Relaxed structures: NbPd3

Superlattices of NbPd3 and NbPt3 were built with (100) interfaces. Each has n planes of Pd and then n of Pt, and n was varied. Each stands free: its atoms and lattice relaxed, so the two kinds of layer share one in-plane lattice. The two pure crystals are given unstrained, in the same structure.

NbPd3 (I4/mmm), relaxed in r2SCAN+D3(BJ):
{"group": "I4/mmm", "cell": {"a": 3.88, "c": 7.986}, "sites": [["Nb", "2a", 0, 0, 0], ["Pd", "2b", 0, 0, 0.5], ["Pd", "4d", 0, 0.5, 0.25]]}

NbPd3 (I4/mmm), relaxed in HSE06:
{"group": "I4/mmm", "cell": {"a": 3.886, "c": 8.011}, "sites": [["Nb", "2a", 0, 0, 0], ["Pd", "2b", 0, 0, 0.5], ["Pd", "4d", 0, 0.5, 0.25]]}

Nb2Pd3Pt3 (Pmmm), 1 + 1 superlattice, relaxed in PBEsol:
{"group": "Pmmm", "cell": {"a": 3.898, "b": 3.903, "c": 7.978}, "sites": [["Nb", "1a", 0, 0, 0], ["Nb", "1h", 0.5, 0.5, 0.5], ["Pd", "1f", 0.5, 0.5, 0], ["Pd", "2r", 0, 0.5, 0.2482], ["Pt", "1c", 0, 0, 0.5], ["Pt", "2s", 0.5, 0, 0.2479]]}

Nb2Pd3Pt3 (Pmmm), 1 + 1 superlattice, relaxed in r2SCAN+D3(BJ):
{"group": "Pmmm", "cell": {"a": 3.901, "b": 3.907, "c": 7.99}, "sites": [["Nb", "1a", 0, 0, 0], ["Nb", "1h", 0.5, 0.5, 0.5], ["Pd", "1f", 0.5, 0.5, 0], ["Pd", "2r", 0, 0.5, 0.2478], ["Pt", "1c", 0, 0, 0.5], ["Pt", "2s", 0.5, 0, 0.2477]]}

Nb2Pd3Pt3 (Pmmm), 1 + 1 superlattice, relaxed in HSE06:
{"group": "Pmmm", "cell": {"a": 3.905, "b": 3.91, "c": 8.007}, "sites": [["Nb", "1a", 0, 0, 0], ["Nb", "1h", 0.5, 0.5, 0.5], ["Pd", "1f", 0.5, 0.5, 0], ["Pd", "2r", 0, 0.5, 0.248], ["Pt", "1c", 0, 0, 0.5], ["Pt", "2s", 0.5, 0, 0.2479]]}

Nb2Pd3Pt3 (Pmmn), 2 + 2 superlattice, relaxed in PBEsol:
{"group": "Pmmn", "origin": 2, "cell": {"a": 3.903, "b": 7.98, "c": 7.796}, "sites": [["Nb", "2a", 0.25, 0.25, 0.1232], ["Nb", "2a", 0.25, 0.25, 0.6266], ["Pd", "2b", 0.25, 0.75, 0.6228], ["Pd", "4e", 0.25, 0.0008, 0.3766], ["Pt", "2b", 0.25, 0.75, 0.1277], ["Pt", "4e", 0.25, 0.5007, 0.8732]]}

Nb2Pd3Pt3 (Pmmn), 2 + 2 superlattice, relaxed in r2SCAN+D3(BJ):
{"group": "Pmmn", "origin": 2, "cell": {"a": 3.909, "b": 7.988, "c": 7.806}, "sites": [["Nb", "2a", 0.25, 0.25, 0.1228], ["Nb", "2a", 0.25, 0.25, 0.6272], ["Pd", "2b", 0.25, 0.75, 0.6221], ["Pd", "4e", 0.25, 0.0014, 0.3769], ["Pt", "2b", 0.25, 0.75, 0.1284], ["Pt", "4e", 0.25, 0.5011, 0.8729]]}

Nb2Pd3Pt3 (Pmmn), 2 + 2 superlattice, relaxed in HSE06:
{"group": "Pmmn", "origin": 2, "cell": {"a": 3.915, "b": 8.002, "c": 7.813}, "sites": [["Nb", "2a", 0.25, 0.25, 0.1225], ["Nb", "2a", 0.25, 0.25, 0.628], ["Pd", "2b", 0.25, 0.75, 0.6222], ["Pd", "4e", 0.25, 0.0012, 0.3767], ["Pt", "2b", 0.25, 0.75, 0.1285], ["Pt", "4e", 0.25, 0.5007, 0.8733]]}

NbPt3 (I4/mmm), relaxed in PBEsol:
{"group": "I4/mmm", "cell": {"a": 3.917, "c": 8.019}, "sites": [["Nb", "2a", 0, 0, 0], ["Pt", "2b", 0, 0, 0.5], ["Pt", "4d", 0, 0.5, 0.25]]}

NbPt3 (I4/mmm), relaxed in r2SCAN+D3(BJ):
{"group": "I4/mmm", "cell": {"a": 3.92, "c": 8.027}, "sites": [["Nb", "2a", 0, 0, 0], ["Pt", "2b", 0, 0, 0.5], ["Pt", "4d", 0, 0.5, 0.25]]}

NbPt3 (I4/mmm), relaxed in HSE06:
{"group": "I4/mmm", "cell": {"a": 3.925, "c": 8.028}, "sites": [["Nb", "2a", 0, 0, 0], ["Pt", "2b", 0, 0, 0.5], ["Pt", "4d", 0, 0.5, 0.25]]}
